Crystal record: CdAl2S2Te2 (C2)

This crystal was derived from CdGa2S2Te2 (C2; itself made from CdGa2S4 by substitution) by replacing Ga by Al.

Structure relaxed by PBEsol in the program VASP. Also run on that structure: the hybrid HSE06@PBE (GPAW). Relaxed separately: the machine-learned potential MACE-MPA-0+D3(BJ).

Computing times, on virtual CPUs of a shared Intel Xeon server
Method | k-points | One run
PBEsol (VASP) | 5×5×6 | not given
TPSS (VASP) | 5×5×6 | not given
HSE06@PBE (GPAW) | 3×3×4 | 98 s on 2 CPUs
MACE-MPA-0+D3(BJ) | n/a | under 1 s on 1 CPU
One run is the wall time to compute the 7-atom cell from scratch, at fixed geometry with those k-points, plus any analysis of its bands, orbitals and charges, which differs between methods.

Spin-orbit coupling is left out of the properties listed below, though the crystal holds Te. The formation energy's elemental references include the S8 molecule.

Property | Method and value
Band gap (eV) | PBEsol gives 1.47, HSE06@PBE gives 2.28
Formation energy (eV/atom) | PBEsol gives −0.657, MACE-MPA-0+D3(BJ) gives −0.683
Volume per atom (Å³) | PBEsol gives 26.90, MACE-MPA-0+D3(BJ) gives 27.22
Mean static permittivity | PBEsol gives 9.9
Bulk modulus (GPa) | PBEsol gives 36, MACE-MPA-0+D3(BJ) gives 39
Harmonic-mean electron mass (m_e) | PBEsol gives 0.242

In PBEsol the gap is nearly direct; the valence edge is mainly Te p.

At 0 K, PBEsol finds no imaginary vibration at the zone centre.

The crystal is monoclinic (C2). Its primitive cell in JSON:
{"lattice_angstrom": [[4.0684, -5.3801, -0.0728], [4.0684, 5.3801, -0.0728], [-4.1404, 0.0, 4.376]], "species": ["S", "S", "Al", "Al", "Cd", "Te", "Te"], "fractional": [[0.6106, 0.8819, 0.0333], [0.1181, 0.3894, 0.9667], [0.7647, 0.2353, 0.5], [0.486, 0.514, 0.0], [0.9912, 0.0088, 0.0], [0.8987, 0.6193, 0.4722], [0.3807, 0.1013, 0.5278]]}

Al has 2 S at 2.28 and 2 Te at 2.60 to 2.62 Å; Cd has 2 S at 2.60 and 2 Te at 2.79 Å.